Relaxed structures: Ga2Al2As3Sb

In Ga2Al2As3Sb, one Al atom in 8 (site 2 of 2) was replaced by Be or Si. All runs used one cell of 32 atoms, in which the atoms and the lattice relaxed.

Ga2Al2As3Sb (P3m1), relaxed in r2SCAN+rVV10 (our DFT code):
{"group": "P3m1", "cell": {"a": 4.071, "c": 13.408}, "sites": [["Al", "1b", "1/3", "2/3", 0.4966], ["Al", "1c", "2/3", "1/3", 0.2536], ["As", "1b", "1/3", "2/3", 0.3126], ["As", "1c", "2/3", "1/3", 0.0696], ["As", "1c", "2/3", "1/3", 0.555], ["Ga", "1b", "1/3", "2/3", 0.0099], ["Ga", "1c", "2/3", "1/3", 0.7377], ["Sb", "1b", "1/3", "2/3", 0.8131]]}

Be substituting for Al (site 2 of 2) in Ga2Al2As3Sb (P3m1), 1 in 8, relaxed in r2SCAN (our DFT code):
{"group": "P3m1", "cell": {"a": 8.085, "c": 13.466}, "sites": [["Al", "1b", "1/3", "2/3", 0.5066], ["Al", "3d", 0.332, 0.166, 0.5106], ["Al", "3d", 0.5026, 0.0051, 0.7427], ["As", "1a", 0, 0, 0.447], ["As", "1a", 0, 0, 0.9178], ["As", "1b", "1/3", "2/3", 0.6884], ["As", "3d", 0.3168, 0.1584, 0.6918], ["As", "3d", 0.5005, 0.0009, 0.9279], ["As", "3d", 0.5007, 0.0015, 0.4474], ["Be", "1a", 0, 0, 0.7455], ["Ga", "1a", 0, 0, 0.2678], ["Ga", "1b", "1/3", "2/3", 0.9854], ["Ga", "3d", 0.3274, 0.1637, 0.9844], ["Ga", "3d", 0.5005, 0.001, 0.2672], ["Sb", "1b", "1/3", "2/3", 0.1843], ["Sb", "3d", 0.3324, 0.1662, 0.1831]]}

Be substituting for Al (site 2 of 2) in Ga2Al2As3Sb (P3m1), 1 in 8, relaxed in PBEsol (our DFT code):
{"group": "P3m1", "cell": {"a": 8.068, "c": 13.425}, "sites": [["Al", "1b", "1/3", "2/3", 0.5066], ["Al", "3d", 0.3318, 0.1659, 0.5109], ["Al", "3d", 0.5028, 0.0056, 0.7424], ["As", "1a", 0, 0, 0.447], ["As", "1a", 0, 0, 0.9167], ["As", "1b", "1/3", "2/3", 0.6889], ["As", "3d", 0.3143, 0.1571, 0.6928], ["As", "3d", 0.5006, 0.0011, 0.9279], ["As", "3d", 0.5009, 0.0018, 0.4476], ["Be", "1a", 0, 0, 0.7457], ["Ga", "1a", 0, 0, 0.2676], ["Ga", "1b", "1/3", "2/3", 0.9853], ["Ga", "3d", 0.327, 0.1635, 0.9842], ["Ga", "3d", 0.5006, 0.0012, 0.267], ["Sb", "1b", "1/3", "2/3", 0.1839], ["Sb", "3d", 0.3322, 0.1661, 0.1825]]}

Be substituting for Al (site 2 of 2) in Ga2Al2As3Sb (P3m1), 1 in 8, relaxed in r2SCAN+rVV10 (our DFT code):
{"group": "P3m1", "cell": {"a": 8.056, "c": 13.427}, "sites": [["Al", "1b", "1/3", "2/3", 0.5066], ["Al", "3d", 0.3319, 0.166, 0.5106], ["Al", "3d", 0.5026, 0.0052, 0.7429], ["As", "1a", 0, 0, 0.4468], ["As", "1a", 0, 0, 0.9177], ["As", "1b", "1/3", "2/3", 0.6885], ["As", "3d", 0.3163, 0.1582, 0.692], ["As", "3d", 0.5005, 0.001, 0.9281], ["As", "3d", 0.5008, 0.0015, 0.4473], ["Be", "1a", 0, 0, 0.7457], ["Ga", "1a", 0, 0, 0.2677], ["Ga", "1b", "1/3", "2/3", 0.9855], ["Ga", "3d", 0.3273, 0.1636, 0.9845], ["Ga", "3d", 0.5005, 0.001, 0.2672], ["Sb", "1b", "1/3", "2/3", 0.184], ["Sb", "3d", 0.3324, 0.1662, 0.1828]]}

Be substituting for Al (site 2 of 2) in Ga2Al2As3Sb (P3m1), 1 in 8, relaxed in HSE06 (VASP):
{"group": "P3m1", "cell": {"a": 8.079, "c": 13.48}, "sites": [["Al", "1b", "1/3", "2/3", 0.5071], ["Al", "3d", 0.3319, 0.1659, 0.5111], ["Al", "3d", 0.5027, 0.0053, 0.7424], ["As", "1a", 0, 0, 0.4475], ["As", "1a", 0, 0, 0.9173], ["As", "1b", "1/3", "2/3", 0.6886], ["As", "3d", 0.316, 0.158, 0.6921], ["As", "3d", 0.5005, 0.001, 0.9276], ["As", "3d", 0.5008, 0.0015, 0.448], ["Be", "1a", 0, 0, 0.7454], ["Ga", "1a", 0, 0, 0.2684], ["Ga", "1b", "1/3", "2/3", 0.9846], ["Ga", "3d", 0.3273, 0.1637, 0.9835], ["Ga", "3d", 0.5006, 0.0011, 0.2678], ["Sb", "1b", "1/3", "2/3", 0.1838], ["Sb", "3d", 0.3323, 0.1661, 0.1825]]}

Si substituting for Al (site 2 of 2) in Ga2Al2As3Sb (P3m1), 1 in 8, relaxed in r2SCAN (our DFT code):
{"group": "P3m1", "cell": {"a": 8.188, "c": 13.382}, "sites": [["Al", "1b", "1/3", "2/3", 0.5028], ["Al", "3d", 0.0026, 0.5013, 0.7479], ["Al", "3d", 0.333, 0.1665, 0.5041], ["As", "1a", 0, 0, 0.4465], ["As", "1a", 0, 0, 0.9251], ["As", "1b", "1/3", "2/3", 0.6872], ["As", "3d", 0.0012, 0.5006, 0.9308], ["As", "3d", 0.331, 0.1655, 0.69], ["As", "3d", 0.5005, 0.001, 0.4461], ["Ga", "1a", 0, 0, 0.2626], ["Ga", "1b", "1/3", "2/3", 0.9912], ["Ga", "3d", 0.3343, 0.1671, 0.9869], ["Ga", "3d", 0.5007, 0.0014, 0.2615], ["Sb", "1b", "1/3", "2/3", 0.1885], ["Sb", "3d", 0.3319, 0.166, 0.1857], ["Si", "1a", 0, 0, 0.7451]]}

Si substituting for Al (site 2 of 2) in Ga2Al2As3Sb (P3m1), 1 in 8, relaxed in PBEsol (our DFT code):
{"group": "P3m1", "cell": {"a": 8.177, "c": 13.339}, "sites": [["Al", "1b", "1/3", "2/3", 0.5023], ["Al", "3d", 0.0029, 0.5014, 0.7478], ["Al", "3d", 0.3328, 0.1664, 0.5041], ["As", "1a", 0, 0, 0.4465], ["As", "1a", 0, 0, 0.9255], ["As", "1b", "1/3", "2/3", 0.6871], ["As", "3d", 0.0014, 0.5007, 0.9313], ["As", "3d", 0.33, 0.165, 0.6904], ["As", "3d", 0.5006, 0.0011, 0.4462], ["Ga", "1a", 0, 0, 0.2626], ["Ga", "1b", "1/3", "2/3", 0.9913], ["Ga", "3d", 0.3343, 0.1671, 0.9866], ["Ga", "3d", 0.5009, 0.0018, 0.2613], ["Sb", "1b", "1/3", "2/3", 0.1887], ["Sb", "3d", 0.3317, 0.1658, 0.1853], ["Si", "1a", 0, 0, 0.7453]]}

Si substituting for Al (site 2 of 2) in Ga2Al2As3Sb (P3m1), 1 in 8, relaxed in r2SCAN+rVV10 (our DFT code):
{"group": "P3m1", "cell": {"a": 8.159, "c": 13.34}, "sites": [["Al", "1b", "1/3", "2/3", 0.5026], ["Al", "3d", 0.0026, 0.5013, 0.748], ["Al", "3d", 0.333, 0.1665, 0.504], ["As", "1a", 0, 0, 0.4464], ["As", "1a", 0, 0, 0.9252], ["As", "1b", "1/3", "2/3", 0.6872], ["As", "3d", 0.0012, 0.5006, 0.9311], ["As", "3d", 0.3308, 0.1654, 0.69], ["As", "3d", 0.5005, 0.001, 0.446], ["Ga", "1a", 0, 0, 0.2627], ["Ga", "1b", "1/3", "2/3", 0.9913], ["Ga", "3d", 0.3342, 0.1671, 0.9869], ["Ga", "3d", 0.5008, 0.0016, 0.2615], ["Sb", "1b", "1/3", "2/3", 0.1884], ["Sb", "3d", 0.3318, 0.1659, 0.1854], ["Si", "1a", 0, 0, 0.7452]]}

Si substituting for Al (site 2 of 2) in Ga2Al2As3Sb (P3m1), 1 in 8, relaxed in HSE06 (VASP):
{"group": "P3m1", "cell": {"a": 8.196, "c": 13.358}, "sites": [["Al", "1b", "1/3", "2/3", 0.5029], ["Al", "3d", 0.0015, 0.5007, 0.7473], ["Al", "3d", 0.3339, 0.1669, 0.5045], ["As", "1a", 0, 0, 0.448], ["As", "1a", 0, 0, 0.9244], ["As", "1b", "1/3", "2/3", 0.6876], ["As", "3d", 0.0009, 0.5005, 0.9308], ["As", "3d", 0.3326, 0.1663, 0.6902], ["As", "3d", 0.5004, 0.0008, 0.4463], ["Ga", "1a", 0, 0, 0.2638], ["Ga", "1b", "1/3", "2/3", 0.9905], ["Ga", "3d", 0.3339, 0.1669, 0.9866], ["Ga", "3d", 0.5007, 0.0014, 0.2615], ["Sb", "1b", "1/3", "2/3", 0.1885], ["Sb", "3d", 0.3314, 0.1657, 0.186], ["Si", "1a", 0, 0, 0.7427]]}
